Relaxed structures: MoVSe4

One point defect at a time was put into MoVSe4: Mo vacancy; V-on-Mo antisite. The perfect cell has 24 atoms. Its lattice was held, and the atoms relaxed.

MoVSe4 (P-6m2), spin-polarized, relaxed in rVV10:
{"group": "P-6m2", "cell": {"a": 3.367, "c": 12.955}, "sites": [["Mo", "1f", "2/3", "1/3", 0.5], ["Se", "2h", "1/3", "2/3", 0.3701], ["Se", "2i", "2/3", "1/3", 0.1242], ["V", "1c", "1/3", "2/3", 0]]}

A neutral Mo vacancy in MoVSe4 (P-6m2), 24-atom cell, spin-polarized, relaxed in rVV10:
{"group": "P-6m2", "cell": {"a": 6.733, "c": 12.955}, "sites": [["Mo", "3k", 0.501, 0.0019, 0.5], ["Se", "2g", 0, 0, 0.1241], ["Se", "2h", "1/3", "2/3", 0.3707], ["Se", "6n", 0.0001, 0.5, 0.1243], ["Se", "6n", 0.3315, 0.1657, 0.3723], ["V", "1c", "1/3", "2/3", 0], ["V", "3j", 0.3334, 0.1667, 0]]}

A neutral V-on-Mo antisite in MoVSe4 (P-6m2), 24-atom cell, spin-polarized, relaxed in rVV10:
{"group": "P-6m2", "cell": {"a": 6.733, "c": 12.955}, "sites": [["Mo", "3k", 0.0012, 0.5006, 0.5], ["Se", "2g", 0, 0, 0.1243], ["Se", "2h", "1/3", "2/3", 0.3698], ["Se", "6n", 0.3274, 0.1637, 0.3727], ["Se", "6n", 0.5001, 0.0002, 0.1244], ["V", "1b", 0, 0, 0.5], ["V", "1c", "1/3", "2/3", 0], ["V", "3j", 0.3334, 0.1667, 0]]}
